Relaxed structures: CdZnSnSe4

Biaxial strain was applied to CdZnSnSe4 in the (001) plane. Positive strain is tensile. The atoms and the rest of the lattice relaxed, so that the only stress is the imposed one.

CdZnSnSe4 (I-4), relaxed in PBEsol+D3(BJ) (VASP):
{"group": "I-4", "cell": {"a": 5.663, "c": 10.98}, "sites": [["Cd", "2a", 0, 0, 0], ["Se", "8g", 0.2223, 0.2651, 0.3525], ["Sn", "2b", 0, 0, 0.5], ["Zn", "2d", 0, 0.5, 0.75]]}

CdZnSnSe4 (I-4), relaxed in r2SCAN+D3(BJ) (our DFT code):
{"group": "I-4", "cell": {"a": 5.792, "c": 11.186}, "sites": [["Cd", "2a", 0, 0, 0], ["Se", "8g", 0.2297, 0.2539, 0.3575], ["Sn", "2b", 0, 0, 0.5], ["Zn", "2d", 0, 0.5, 0.75]]}

CdZnSnSe4 (I-4), relaxed in mBEEF (VASP):
{"group": "I-4", "cell": {"a": 5.903, "c": 11.449}, "sites": [["Cd", "2a", 0, 0, 0], ["Se", "8g", 0.2363, 0.2448, 0.3623], ["Sn", "2b", 0, 0, 0.5], ["Zn", "2d", 0, 0.5, 0.75]]}

CdZnSnSe4 (I-4), -1% biaxial strain in the (001) plane, relaxed in r2SCAN (our DFT code):
{"group": "I-4", "cell": {"a": 5.783, "c": 11.399}, "sites": [["Cd", "2a", 0, 0, 0], ["Se", "8g", 0.2309, 0.2525, 0.359], ["Sn", "2b", 0, 0, 0.5], ["Zn", "2d", 0, 0.5, 0.75]]}

CdZnSnSe4 (I-4), -1% biaxial strain in the (001) plane, relaxed in PBEsol (our DFT code):
{"group": "I-4", "cell": {"a": 5.701, "c": 11.258}, "sites": [["Cd", "2a", 0, 0, 0], ["Se", "8g", 0.2265, 0.2607, 0.3554], ["Sn", "2b", 0, 0, 0.5], ["Zn", "2d", 0, 0.5, 0.75]]}

CdZnSnSe4 (I-4), -1% biaxial strain in the (001) plane, relaxed in PBEsol+D3(BJ) (VASP):
{"group": "I-4", "cell": {"a": 5.607, "c": 11.106}, "sites": [["Cd", "2a", 0, 0, 0], ["Se", "8g", 0.221, 0.2669, 0.3527], ["Sn", "2b", 0, 0, 0.5], ["Zn", "2d", 0, 0.5, 0.75]]}

CdZnSnSe4 (I-4), -1% biaxial strain in the (001) plane, relaxed in mBEEF (VASP):
{"group": "I-4", "cell": {"a": 5.844, "c": 11.603}, "sites": [["Cd", "2a", 0, 0, 0], ["Se", "8g", 0.2354, 0.2463, 0.3625], ["Sn", "2b", 0, 0, 0.5], ["Zn", "2d", 0, 0.5, 0.75]]}

CdZnSnSe4 (I-4), +1% biaxial strain in the (001) plane, relaxed in r2SCAN (our DFT code):
{"group": "I-4", "cell": {"a": 5.9, "c": 11.15}, "sites": [["Cd", "2a", 0, 0, 0], ["Se", "8g", 0.2334, 0.2488, 0.3588], ["Sn", "2b", 0, 0, 0.5], ["Zn", "2d", 0, 0.5, 0.75]]}

CdZnSnSe4 (I-4), +1% biaxial strain in the (001) plane, relaxed in PBEsol (our DFT code):
{"group": "I-4", "cell": {"a": 5.816, "c": 11.015}, "sites": [["Cd", "2a", 0, 0, 0], ["Se", "8g", 0.2293, 0.2568, 0.3553], ["Sn", "2b", 0, 0, 0.5], ["Zn", "2d", 0, 0.5, 0.75]]}

CdZnSnSe4 (I-4), +1% biaxial strain in the (001) plane, relaxed in PBEsol+D3(BJ) (VASP):
{"group": "I-4", "cell": {"a": 5.72, "c": 10.848}, "sites": [["Cd", "2a", 0, 0, 0], ["Se", "8g", 0.2236, 0.2634, 0.3522], ["Sn", "2b", 0, 0, 0.5], ["Zn", "2d", 0, 0.5, 0.75]]}

CdZnSnSe4 (I-4), +1% biaxial strain in the (001) plane, relaxed in mBEEF (VASP):
{"group": "I-4", "cell": {"a": 5.962, "c": 11.324}, "sites": [["Cd", "2a", 0, 0, 0], ["Se", "8g", 0.2374, 0.243, 0.3623], ["Sn", "2b", 0, 0, 0.5], ["Zn", "2d", 0, 0.5, 0.75]]}

CdZnSnSe4 (I-4), +2% biaxial strain in the (001) plane, relaxed in r2SCAN (our DFT code):
{"group": "I-4", "cell": {"a": 5.958, "c": 11.021}, "sites": [["Cd", "2a", 0, 0, 0], ["Se", "8g", 0.2347, 0.247, 0.3588], ["Sn", "2b", 0, 0, 0.5], ["Zn", "2d", 0, 0.5, 0.75]]}

CdZnSnSe4 (I-4), +2% biaxial strain in the (001) plane, relaxed in PBEsol (our DFT code):
{"group": "I-4", "cell": {"a": 5.873, "c": 10.888}, "sites": [["Cd", "2a", 0, 0, 0], ["Se", "8g", 0.2307, 0.2549, 0.3551], ["Sn", "2b", 0, 0, 0.5], ["Zn", "2d", 0, 0.5, 0.75]]}

CdZnSnSe4 (I-4), +2% biaxial strain in the (001) plane, relaxed in PBEsol+D3(BJ) (VASP):
{"group": "I-4", "cell": {"a": 5.776, "c": 10.713}, "sites": [["Cd", "2a", 0, 0, 0], ["Se", "8g", 0.2249, 0.2617, 0.352], ["Sn", "2b", 0, 0, 0.5], ["Zn", "2d", 0, 0.5, 0.75]]}

CdZnSnSe4 (I-4), +2% biaxial strain in the (001) plane, relaxed in r2SCAN+D3(BJ) (our DFT code):
{"group": "I-4", "cell": {"a": 5.908, "c": 10.923}, "sites": [["Cd", "2a", 0, 0, 0], ["Se", "8g", 0.2321, 0.2503, 0.3572], ["Sn", "2b", 0, 0, 0.5], ["Zn", "2d", 0, 0.5, 0.75]]}

CdZnSnSe4 (I-4), +2% biaxial strain in the (001) plane, relaxed in mBEEF (VASP):
{"group": "I-4", "cell": {"a": 6.021, "c": 11.191}, "sites": [["Cd", "2a", 0, 0, 0], ["Se", "8g", 0.2385, 0.2413, 0.3622], ["Sn", "2b", 0, 0, 0.5], ["Zn", "2d", 0, 0.5, 0.75]]}

CdZnSnSe4 (I-4), +2% biaxial strain in the (001) plane, other dimensions held, relaxed in r2SCAN (our DFT code):
{"group": "I-4", "cell": {"a": 5.958, "c": 11.276}, "sites": [["Cd", "2a", 0, 0, 0], ["Se", "8g", 0.2365, 0.2448, 0.3607], ["Sn", "2b", 0, 0, 0.5], ["Zn", "2d", 0, 0.5, 0.75]]}

CdZnSnSe4 (I-4), +2% biaxial strain in the (001) plane, other dimensions held, relaxed in PBEsol (our DFT code):
{"group": "I-4", "cell": {"a": 5.873, "c": 11.138}, "sites": [["Cd", "2a", 0, 0, 0], ["Se", "8g", 0.2326, 0.2526, 0.3572], ["Sn", "2b", 0, 0, 0.5], ["Zn", "2d", 0, 0.5, 0.75]]}

CdZnSnSe4 (I-4), +2% biaxial strain in the (001) plane, other dimensions held, relaxed in PBEsol+D3(BJ) (VASP):
{"group": "I-4", "cell": {"a": 5.776, "c": 10.981}, "sites": [["Cd", "2a", 0, 0, 0], ["Se", "8g", 0.2267, 0.2595, 0.3541], ["Sn", "2b", 0, 0, 0.5], ["Zn", "2d", 0, 0.5, 0.75]]}

CdZnSnSe4 (I-4), +2% biaxial strain in the (001) plane, other dimensions held, relaxed in mBEEF (VASP):
{"group": "I-4", "cell": {"a": 6.021, "c": 11.452}, "sites": [["Cd", "2a", 0, 0, 0], ["Se", "8g", 0.2391, 0.7597, 0.6358], ["Sn", "2b", 0, 0, 0.5], ["Zn", "2d", 0, 0.5, 0.75]]}
